Relaxed structures: AgAlS2

Biaxial strain was applied to AgAlS2 in the (0001) plane. Positive strain is tensile. The atoms and the rest of the lattice relaxed, so that the only stress is the imposed one.

AgAlS2 (P3m1), -3% biaxial strain in the (0001) plane, relaxed in r2SCAN (our DFT code):
{"group": "P3m1", "cell": {"a": 3.411, "c": 6.96}, "sites": [["Ag", "1a", 0, 0, 0.9944], ["Al", "1b", "1/3", "2/3", 0.4634], ["S", "1a", 0, 0, 0.6466], ["S", "1c", "2/3", "1/3", 0.2607]]}

AgAlS2 (P3m1), -3% biaxial strain in the (0001) plane, relaxed in PBEsol (VASP):
{"group": "P3m1", "cell": {"a": 3.39, "c": 6.871}, "sites": [["Ag", "1a", 0, 0, 0.9965], ["Al", "1b", "1/3", "2/3", 0.4632], ["S", "1a", 0, 0, 0.6493], ["S", "1c", "2/3", "1/3", 0.256]]}

AgAlS2 (P3m1), -3% biaxial strain in the (0001) plane, relaxed in WC (ABINIT):
{"group": "P3m1", "cell": {"a": 3.397, "c": 6.887}, "sites": [["Ag", "1a", 0, 0, 0.9964], ["Al", "1b", "1/3", "2/3", 0.4632], ["S", "1a", 0, 0, 0.6489], ["S", "1c", "2/3", "1/3", 0.2564]]}

AgAlS2 (P3m1), -1.5% biaxial strain in the (0001) plane, relaxed in r2SCAN (our DFT code):
{"group": "P3m1", "cell": {"a": 3.464, "c": 6.906}, "sites": [["Ag", "1a", 0, 0, 0.9962], ["Al", "1b", "1/3", "2/3", 0.4633], ["S", "1a", 0, 0, 0.6454], ["S", "1c", "2/3", "1/3", 0.2601]]}

AgAlS2 (P3m1), -1.5% biaxial strain in the (0001) plane, relaxed in PBEsol (VASP):
{"group": "P3m1", "cell": {"a": 3.443, "c": 6.812}, "sites": [["Ag", "1a", 0, 0, 0.9986], ["Al", "1b", "1/3", "2/3", 0.4631], ["S", "1a", 0, 0, 0.6481], ["S", "1c", "2/3", "1/3", 0.2552]]}

AgAlS2 (P3m1), -1.5% biaxial strain in the (0001) plane, relaxed in WC (ABINIT):
{"group": "P3m1", "cell": {"a": 3.449, "c": 6.828}, "sites": [["Ag", "1a", 0, 0, 0.9984], ["Al", "1b", "1/3", "2/3", 0.4632], ["S", "1a", 0, 0, 0.6477], ["S", "1c", "2/3", "1/3", 0.2557]]}

AgAlS2 (P3m1), +1.5% biaxial strain in the (0001) plane, relaxed in r2SCAN (our DFT code):
{"group": "P3m1", "cell": {"a": 3.57, "c": 6.798}, "sites": [["Ag", "1a", 0, 0, 0], ["Al", "1b", "1/3", "2/3", 0.4632], ["S", "1a", 0, 0, 0.643], ["S", "1c", "2/3", "1/3", 0.2587]]}

AgAlS2 (P3m1), +1.5% biaxial strain in the (0001) plane, relaxed in PBEsol (VASP):
{"group": "P3m1", "cell": {"a": 3.548, "c": 6.693}, "sites": [["Ag", "1a", 0, 0, 0.0029], ["Al", "1b", "1/3", "2/3", 0.463], ["S", "1a", 0, 0, 0.6456], ["S", "1c", "2/3", "1/3", 0.2535]]}

AgAlS2 (P3m1), +1.5% biaxial strain in the (0001) plane, relaxed in WC (ABINIT):
{"group": "P3m1", "cell": {"a": 3.554, "c": 6.708}, "sites": [["Ag", "1a", 0, 0, 0.0028], ["Al", "1b", "1/3", "2/3", 0.463], ["S", "1a", 0, 0, 0.6452], ["S", "1c", "2/3", "1/3", 0.2541]]}

AgAlS2 (P3m1), +3% biaxial strain in the (0001) plane, relaxed in r2SCAN (our DFT code):
{"group": "P3m1", "cell": {"a": 3.622, "c": 6.742}, "sites": [["Ag", "1a", 0, 0, 0.0021], ["Al", "1b", "1/3", "2/3", 0.4632], ["S", "1a", 0, 0, 0.6417], ["S", "1c", "2/3", "1/3", 0.258]]}

AgAlS2 (P3m1), +3% biaxial strain in the (0001) plane, relaxed in PBEsol (VASP):
{"group": "P3m1", "cell": {"a": 3.6, "c": 6.63}, "sites": [["Ag", "1a", 0, 0, 0.0053], ["Al", "1b", "1/3", "2/3", 0.4629], ["S", "1a", 0, 0, 0.6443], ["S", "1c", "2/3", "1/3", 0.2526]]}

AgAlS2 (P3m1), +3% biaxial strain in the (0001) plane, relaxed in WC (ABINIT):
{"group": "P3m1", "cell": {"a": 3.607, "c": 6.646}, "sites": [["Ag", "1a", 0, 0, 0.005], ["Al", "1b", "1/3", "2/3", 0.4629], ["S", "1a", 0, 0, 0.6439], ["S", "1c", "2/3", "1/3", 0.2531]]}

AgAlS2 (P3m1), +3% biaxial strain in the (0001) plane, other dimensions held, relaxed in r2SCAN (our DFT code):
{"group": "P3m1", "cell": {"a": 3.622, "c": 6.853}, "sites": [["Ag", "1a", 0, 0, 0.0001], ["Al", "1b", "1/3", "2/3", 0.4634], ["S", "1a", 0, 0, 0.6416], ["S", "1c", "2/3", "1/3", 0.26]]}

AgAlS2 (P3m1), +3% biaxial strain in the (0001) plane, other dimensions held, relaxed in PBEsol (VASP):
{"group": "P3m1", "cell": {"a": 3.6, "c": 6.753}, "sites": [["Ag", "1a", 0, 0, 0.0031], ["Al", "1b", "1/3", "2/3", 0.4631], ["S", "1a", 0, 0, 0.6443], ["S", "1c", "2/3", "1/3", 0.2545]]}

AgAlS2 (P3m1), +3% biaxial strain in the (0001) plane, other dimensions held, relaxed in WC (ABINIT):
{"group": "P3m1", "cell": {"a": 3.607, "c": 6.767}, "sites": [["Ag", "1a", 0, 0, 0.0029], ["Al", "1b", "1/3", "2/3", 0.4632], ["S", "1a", 0, 0, 0.6439], ["S", "1c", "2/3", "1/3", 0.255]]}
